Relaxed structures: MoVS4

A uniaxial stress strained a sheet of MoVS4 in its plane, at right angles to a shortest lattice vector. Positive strain is tensile. The atoms and the rest of the lattice relaxed, so that the only stress is the imposed one.

A sheet of MoVS4, -1.6% uniaxial strain in its plane, at right angles to a shortest lattice vector, relaxed in PBEsol (VASP):
6
Lattice="0 3.1496 0 -5.358 0 0 0 0 16.0589" pbc="T T F"
S -1.788 0 6.49
S -4.393 1.575 6.537
V -3.542 0 8.029
Mo -0.873 1.575 8.029
S -4.393 1.575 9.522
S -1.788 0 9.569

A sheet of MoVS4, -0.8% uniaxial strain in its plane, at right angles to a shortest lattice vector, relaxed in PBEsol (VASP):
6
Lattice="0 3.143 0 -5.4015 0 0 0 0 16.0589" pbc="T T F"
S -1.804 0 6.496
S -4.429 1.571 6.538
V -3.572 0 8.029
Mo -0.874 1.571 8.029
S -4.429 1.571 9.52
S -1.804 0 9.563

A sheet of MoVS4, +0.8% uniaxial strain in its plane, at right angles to a shortest lattice vector, relaxed in PBEsol (VASP):
6
Lattice="0 3.1306 0 -5.4887 0 0 0 0 16.0589" pbc="T T F"
S -1.835 0 6.507
S -4.503 1.565 6.541
V -3.631 0 8.029
Mo -0.878 1.565 8.029
S -4.503 1.565 9.517
S -1.835 0 9.552

A sheet of MoVS4, +1.6% uniaxial strain in its plane, at right angles to a shortest lattice vector, relaxed in PBEsol (VASP):
6
Lattice="0 3.1249 0 -5.5322 0 0 0 0 16.0589" pbc="T T F"
S -1.85 0 6.512
S -4.54 1.562 6.544
V -3.66 0 8.029
Mo -0.881 1.562 8.029
S -1.85 0 9.547
S -4.54 1.562 9.515

A sheet of MoVS4, +1.6% uniaxial strain in its plane, at right angles to a shortest lattice vector, other dimensions held, relaxed in PBEsol (VASP):
6
Lattice="0 3.1364 0 -5.5322 0 0 0 0 16.0589" pbc="T T F"
S -1.85 0 6.514
S -4.54 1.568 6.546
V -3.661 0 8.029
Mo -0.882 1.568 8.029
S -1.85 0 9.545
S -4.54 1.568 9.513
